Relaxed structures: CaWO4

The amount of Fe in CaWO4 was varied, by putting it in place of one W atom in cells of 48 and 24 atoms. In each cell the atoms and the lattice relaxed.

CaWO4 (I41/a), relaxed in PBE0:
{"group": "I4_1/a", "origin": 2, "cell": {"a": 5.26, "c": 11.393}, "sites": [["Ca", "4a", 0, 0.25, 0.125], ["O", "16f", 0.1503, 0.4906, 0.7103], ["W", "4b", 0, 0.25, 0.625]]}

Fe substituting for W in CaWO4 (I41/a), 12.5% Fe, spin-polarized, relaxed in HSE06:
{"group": "I-4", "cell": {"a": 7.41, "c": 22.902}, "sites": [["Ca", "4e", 0, 0, 0.2524], ["Ca", "4f", 0, 0.5, 0.5001], ["Ca", "8g", 0.2475, 0.2492, 0.6248], ["Fe", "2d", 0, 0.5, 0.75], ["O", "8g", 0.0368, 0.6797, 0.7896], ["O", "8g", 0.0459, 0.1961, 0.5422], ["O", "8g", 0.0468, 0.1956, 0.0425], ["O", "8g", 0.0476, 0.6949, 0.2927], ["O", "8g", 0.0523, 0.8049, 0.6651], ["O", "8g", 0.0536, 0.2965, 0.9165], ["O", "8g", 0.0548, 0.299, 0.4176], ["O", "8g", 0.0563, 0.7986, 0.1689], ["W", "2a", 0, 0, 0], ["W", "2b", 0, 0, 0.5], ["W", "2c", 0, 0.5, 0.25], ["W", "8g", 0.2492, 0.2497, 0.3747]]}

Fe substituting for W in CaWO4 (I41/a), 12.5% Fe, spin-polarized, relaxed in PBEsol:
{"group": "I-4", "cell": {"a": 7.357, "c": 22.595}, "sites": [["Ca", "4e", 0, 0, 0.2501], ["Ca", "4f", 0, 0.5, 0.0022], ["Ca", "8g", 0.2479, 0.7498, 0.375], ["Fe", "2b", 0, 0, 0.5], ["O", "8g", 0.0345, 0.1832, 0.5407], ["O", "8g", 0.0435, 0.6994, 0.2932], ["O", "8g", 0.0441, 0.6987, 0.7935], ["O", "8g", 0.046, 0.1981, 0.0436], ["O", "8g", 0.0493, 0.3037, 0.4158], ["O", "8g", 0.0503, 0.7946, 0.6675], ["O", "8g", 0.0508, 0.7969, 0.1685], ["O", "8g", 0.0533, 0.2965, 0.9198], ["W", "2a", 0, 0, 0], ["W", "2c", 0, 0.5, 0.25], ["W", "2d", 0, 0.5, 0.75], ["W", "8g", 0.2489, 0.7497, 0.1249]]}

Fe substituting for W in CaWO4 (I41/a), 12.5% Fe, spin-polarized, relaxed in r2SCAN:
{"group": "I-4", "cell": {"a": 7.384, "c": 22.762}, "sites": [["Ca", "4e", 0, 0, 0.2501], ["Ca", "4f", 0, 0.5, 0.0021], ["Ca", "8g", 0.2479, 0.7498, 0.375], ["Fe", "2b", 0, 0, 0.5], ["O", "8g", 0.0358, 0.1822, 0.5402], ["O", "8g", 0.0444, 0.6981, 0.2927], ["O", "8g", 0.045, 0.6975, 0.793], ["O", "8g", 0.0466, 0.1969, 0.0431], ["O", "8g", 0.0506, 0.3038, 0.4156], ["O", "8g", 0.0516, 0.7954, 0.6671], ["O", "8g", 0.0522, 0.7976, 0.168], ["O", "8g", 0.0543, 0.2974, 0.9192], ["W", "2a", 0, 0, 0], ["W", "2c", 0, 0.5, 0.25], ["W", "2d", 0, 0.5, 0.75], ["W", "8g", 0.2491, 0.7497, 0.1248]]}

Fe substituting for W in CaWO4 (I41/a), 12.5% Fe, spin-polarized, relaxed in r2SCAN+rVV10:
{"group": "I-4", "cell": {"a": 7.348, "c": 22.608}, "sites": [["Ca", "4e", 0, 0, 0.2502], ["Ca", "4f", 0, 0.5, 0.002], ["Ca", "8g", 0.2482, 0.7501, 0.375], ["Fe", "2b", 0, 0, 0.5], ["O", "8g", 0.0348, 0.1833, 0.5405], ["O", "8g", 0.0434, 0.6993, 0.293], ["O", "8g", 0.044, 0.6987, 0.7933], ["O", "8g", 0.0453, 0.1981, 0.0434], ["O", "8g", 0.0494, 0.303, 0.4158], ["O", "8g", 0.0507, 0.7943, 0.6673], ["O", "8g", 0.0508, 0.7966, 0.1683], ["O", "8g", 0.053, 0.2965, 0.9195], ["W", "2a", 0, 0, 0], ["W", "2c", 0, 0.5, 0.25], ["W", "2d", 0, 0.5, 0.75], ["W", "8g", 0.2488, 0.7497, 0.1248]]}

Fe substituting for W in CaWO4 (I41/a), 12.5% Fe, spin-polarized, relaxed in PBE0:
{"group": "I-4", "cell": {"a": 7.407, "c": 22.879}, "sites": [["Ca", "4e", 0, 0, 0.2501], ["Ca", "4f", 0, 0.5, 0.0024], ["Ca", "8g", 0.2475, 0.7492, 0.3748], ["Fe", "2b", 0, 0, 0.5], ["O", "8g", 0.0366, 0.1797, 0.5397], ["O", "8g", 0.0458, 0.6962, 0.2923], ["O", "8g", 0.0465, 0.6956, 0.7925], ["O", "8g", 0.0477, 0.195, 0.0427], ["O", "8g", 0.0523, 0.3049, 0.4152], ["O", "8g", 0.0534, 0.7964, 0.6666], ["O", "8g", 0.0546, 0.7988, 0.1676], ["O", "8g", 0.0562, 0.2984, 0.9189], ["W", "2a", 0, 0, 0], ["W", "2c", 0, 0.5, 0.25], ["W", "2d", 0, 0.5, 0.75], ["W", "8g", 0.2493, 0.7497, 0.1247]]}

Fe substituting for W in CaWO4 (I41/a), 25% Fe, spin-polarized, relaxed in HSE06:
24
Lattice="-3.6875 5.7497 0.0483 3.6875 5.7497 -0.0483 -0.0971 0 -7.374" pbc="T T T"
O 1.213 5.325 -6.887
O 0.431 8.186 -6.818
Ca -1.007 1.491 -6.44
W -1.007 7.211 -6.44
O 1.243 2.436 -6.111
O -3.227 5.325 -5.993
O -1.377 3.392 -5.017
O -0.627 6.234 -5.004
W -2.823 4.313 -4.575
Ca 0.831 4.313 -4.61
O -0.574 9.075 -4.235
O 2.435 6.256 -4.126
O -2.391 5.209 -3.111
O 0.369 2.321 -3.049
Ca -0.958 7.132 -2.753
Fe 2.729 7.166 -2.802
O 1.402 8.07 -2.506
O 0.474 5.209 -2.396
O 3.023 6.256 -1.477
O -1.342 9.075 -1.272
Ca -2.747 4.313 -0.897
W 0.907 4.313 -0.931
O -0.54 3.392 -0.489
O -1.29 6.234 -0.503

Fe substituting for W in CaWO4 (I41/a), 25% Fe, spin-polarized, relaxed in PBEsol:
24
Lattice="-3.6607 5.6696 0.0476 3.6607 5.6696 -0.0476 -0.0973 0 -7.3263" pbc="T T T"
O 1.187 5.275 -6.817
O 0.449 8.097 -6.757
Ca -1 1.467 -6.399
W -1 7.109 -6.399
O 1.212 2.427 -6.087
O -3.188 5.275 -5.981
O -1.341 3.328 -4.976
O -0.637 6.126 -4.948
Ca 0.832 4.255 -4.579
W -2.801 4.254 -4.547
O -0.592 8.928 -4.218
O 2.439 6.137 -4.125
O -2.379 5.151 -3.067
O 0.392 2.311 -3.01
Fe 2.709 7.062 -2.783
Ca -0.952 7.039 -2.735
O 1.365 7.981 -2.509
O 0.476 5.151 -2.404
O 2.979 6.137 -1.441
O -1.311 8.928 -1.253
Ca -2.735 4.255 -0.892
W 0.898 4.254 -0.924
O -0.563 3.328 -0.495
O -1.266 6.126 -0.523

Fe substituting for W in CaWO4 (I41/a), 25% Fe, spin-polarized, relaxed in r2SCAN:
24
Lattice="-3.6755 5.7107 0.049 3.6755 5.7107 -0.049 -0.0952 0 -7.3504" pbc="T T T"
O 1.201 5.298 -6.849
O 0.444 8.143 -6.785
Ca -1.002 1.476 -6.419
W -1.002 7.161 -6.419
O 1.227 2.432 -6.103
O -3.205 5.298 -5.99
O -1.354 3.359 -4.992
O -0.632 6.18 -4.974
W -2.811 4.282 -4.561
Ca 0.838 4.286 -4.594
O -0.585 9.002 -4.227
O 2.438 6.197 -4.131
O -2.389 5.184 -3.089
O 0.386 2.32 -3.029
Fe 2.721 7.117 -2.793
Ca -0.955 7.09 -2.744
O 1.381 8.031 -2.508
O 0.479 5.184 -2.4
O 3.004 6.197 -1.455
O -1.324 9.002 -1.261
Ca -2.747 4.286 -0.895
W 0.902 4.282 -0.927
O -0.555 3.359 -0.497
O -1.277 6.18 -0.515

Fe substituting for W in CaWO4 (I41/a), 25% Fe, spin-polarized, relaxed in r2SCAN+rVV10:
24
Lattice="-3.6566 5.6721 0.0476 3.6566 5.6721 -0.0476 -0.097 0 -7.3176" pbc="T T T"
O 1.185 5.27 -6.806
O 0.447 8.095 -6.747
Ca -0.999 1.464 -6.391
W -0.999 7.11 -6.391
O 1.211 2.423 -6.083
O -3.183 5.27 -5.976
O -1.34 3.33 -4.965
O -0.64 6.13 -4.943
Ca 0.835 4.257 -4.573
W -2.797 4.256 -4.543
O -0.591 8.936 -4.214
O 2.432 6.148 -4.12
O -2.381 5.154 -3.068
O 0.391 2.309 -3.011
Fe 2.706 7.067 -2.78
Ca -0.951 7.045 -2.732
O 1.365 7.981 -2.501
O 0.48 5.154 -2.397
O 2.98 6.148 -1.439
O -1.31 8.936 -1.251
Ca -2.736 4.257 -0.892
W 0.896 4.256 -0.922
O -0.561 3.33 -0.5
O -1.262 6.13 -0.522

Fe substituting for W in CaWO4 (I41/a), 25% Fe, spin-polarized, relaxed in PBE0:
24
Lattice="-3.6847 5.7424 0.0474 3.6847 5.7424 -0.0474 -0.099 0 -7.3724" pbc="T T T"
O 1.208 5.321 -6.884
O 0.429 8.178 -6.815
Ca -1.008 1.49 -6.439
W -1.008 7.201 -6.439
O 1.24 2.435 -6.11
O -3.224 5.321 -5.994
O -1.377 3.387 -5.016
O -0.63 6.225 -5.001
W -2.823 4.309 -4.575
Ca 0.829 4.308 -4.609
O -0.575 9.062 -4.234
O 2.435 6.245 -4.125
O -2.39 5.202 -3.109
O 0.368 2.316 -3.048
Ca -0.958 7.124 -2.753
Fe 2.726 7.154 -2.8
O 1.4 8.059 -2.505
O 0.474 5.202 -2.397
O 3.018 6.245 -1.476
O -1.341 9.062 -1.271
Ca -2.746 4.308 -0.897
W 0.906 4.309 -0.931
O -0.54 3.387 -0.49
O -1.287 6.225 -0.504
